Crystal record: In6BSb7 (R3)

In6BSb7 was modelled from In6GaP7 (R3; itself made from InP by substitution) by replacing P by Sb, then replacing Ga by B.

Structure relaxed by r2SCAN in our DFT code. Also run on that structure: G0W0@r2SCAN (VASP). Relaxed separately: PBEsol (our DFT code).

Computing times, on virtual CPUs of a shared Intel Xeon server
Method | k-points | One run
r2SCAN (our DFT code) | 3×3×3 | 2.5 min on 4 CPUs
PBEsol (our DFT code) | 3×3×3 | 2.9 min on 2 CPUs
LAK (VASP) | 3×3×3 | not given
HISS (our DFT code) | 2×2×2 | 1.7 min on 16 CPUs
G0W0@r2SCAN (VASP) | 2×2×2 | not given
evGW@r2SCAN (VASP) | 1×1×1 | not given
One run is the wall time to compute the 14-atom cell from scratch, at fixed geometry with those k-points, plus any analysis of its bands, orbitals and charges, which differs between methods. Semilocal runs correct the energies, forces and stresses of HISS (our DFT code) for a coarse k-mesh, and a single run's time leaves them out.

The G0W0@r2SCAN gap is rough, as its basis and k-mesh aren't fully converged. Spin-orbit coupling is left out of the properties listed below, though the crystal holds Sb.

Band gap (eV): r2SCAN gives 0.16, G0W0@r2SCAN gives 0.38, PBEsol gives 0.00
Formation energy (eV/atom): r2SCAN gives −0.103, PBEsol gives 0.041
Volume per atom (Å³): r2SCAN gives 32.04, PBEsol gives 31.53
Bulk modulus (GPa): PBEsol gives 47

The r2SCAN gap is so narrow that the bands may be crossed or inverted. evGW@r2SCAN tends to overestimate gaps. The self-consistent evGW@r2SCAN in the program VASP gives a band gap of 0.27 eV. The hybrid HISS in our DFT code disagrees on the band gap, giving 0.91 eV.

At 0 K, r2SCAN finds no imaginary vibration at the zone centre.

The crystal is trigonal (R3). Its primitive cell in POSCAR format:
In6BSb7
1.0
5.9361 3.4272 3.6749
-5.9361 3.4272 3.6749
0 -6.8544 3.6749
Sb B In
7 1 6
Direct
0.4485 0.8165 0.6831
0.1079 0.2357 0.5286
0.8165 0.6831 0.4485
0.5286 0.1079 0.2357
0.2357 0.5286 0.1079
0.9286 0.9286 0.9286
0.6831 0.4485 0.8165
0.7176 0.7176 0.7176
0.2772 0.8466 0.9799
0.9799 0.2772 0.8466
0.4489 0.1529 0.578
0.1529 0.578 0.4489
0.8466 0.9799 0.2772
0.578 0.4489 0.1529